Relaxed structures: MgSn3O4

In MgSn3O4, every Sn atom was replaced by Cu, Ge or Pb. Each began in the structure of MgSn3O4, and the atoms and the lattice relaxed within its symmetry.

MgSn3O4 (I4mm), relaxed in rev-vdW-DF2 (VASP):
{"group": "I4mm", "cell": {"a": 5.451, "c": 9.441}, "sites": [["Mg", "2a", 0, 0, 0.1873], ["O", "8c", 0.2488, 0.2488, 0.7421], ["Sn", "2a", 0, 0, 0.6209], ["Sn", "4b", 0, 0.5, 0.3617]]}

MgGe3O4 (I4mm), held on the lattice of MgSn3O4, relaxed in rev-vdW-DF2 (VASP):
{"group": "I4mm", "cell": {"a": 5.451, "c": 9.442}, "sites": [["Ge", "2a", 0, 0, 0.6421], ["Ge", "4b", 0, 0.5, 0.3439], ["Mg", "2a", 0, 0, 0.196], ["O", "8c", 0.2449, 0.2449, 0.7435]]}
